Orthorhombic Ni8Sn2Sb from first principles

The starting structure is a calculated one from the Alexandria database (agm005989876).

How was it computed?
We optimised the atoms and lattice with plane-wave r2SCAN in our DFT code, keeping the symmetry. We then ran the hybrid HSE06 (our DFT code) on the result. For comparison we relaxed it with PBEsol (our DFT code).

Computing times, on virtual CPUs of a shared AMD EPYC server
Method | k-points | One run
r2SCAN (our DFT code) | 9×9×9 | 97 s on 2 CPUs
r2SCAN (VASP) | 9×9×9 | not given
PBEsol (our DFT code) | 9×9×9 | 2 min on 1 CPU
r2SCAN+rVV10 (our DFT code) | 9×9×9 | 51 s on 2 CPUs
HSE06 (our DFT code) | 9×9×9 | 2.3 min on 16 CPUs
PBEsol+DMFT (w2dynamics) | 10×10×10 | not given
One run is the wall time to compute the 11-atom cell from scratch, at fixed geometry with those k-points, plus any analysis of its bands, orbitals and charges, which differs between methods. DMFT's k-points and times are for primitive cells, which can have fewer atoms, and one run covers its bands and all the iterations of its loop.

The properties listed below are for a state with no moment on Ni. HSE06 tends to make a metal's bands too wide and its moments too large, so a GGA is often nearer to measurement. The density of states is a broadened average over interpolated bands, and can be 20% or more from the value at the Fermi level itself.

What does the calculation predict?
Formation energy (eV/atom): r2SCAN gives −0.089, PBEsol gives −0.168
Volume per atom (Å³): r2SCAN gives 13.38, PBEsol gives 13.24
Bulk modulus (GPa): PBEsol gives 173
Density of states within 0.4 eV of E_F (states/eV per atom): r2SCAN gives 0.76, HSE06 gives 0.44, PBEsol gives 0.79
Shear modulus (GPa): PBEsol gives 60
Debye temperature from elasticity (K): PBEsol gives 356

It has no band gap in r2SCAN, and the states at the Fermi level are mainly Ni d. It has none in HSE06 either. Dynamical mean-field theory (PBEsol+DMFT in w2dynamics; U = 8.5 eV and J = 0.93 eV on Ni d; a static U of 2 eV on Sb p) describes the paramagnet at 600 K. Such results depend on U and J, and some true Mott insulators stay metals. The paramagnet is a Fermi liquid. It has a mass enhancement of 1.5 and no large unscreened d moment.

What is known of its stability?
At 0 K, PBEsol finds no imaginary vibration at the zone centre.

Where are the atoms?
The crystal is orthorhombic (Immm). Its primitive cell in POSCAR format:
Ni8Sn2Sb
1.0
3.6813 0 0
1.8406 3.6447 5.4867
1.8406 -3.6447 5.4867
Ni Sn Sb
8 2 1
Direct
0 0.2368 0.7632
0 0.7632 0.2368
0.8244 0.1756 0.1756
0.1756 0.8244 0.8244
0.6696 0.5857 0.0751
0.3304 0.4143 0.9249
0.6696 0.0751 0.5857
0.3304 0.9249 0.4143
0.1506 0.3494 0.3494
0.8494 0.6506 0.6506
0.5 0 0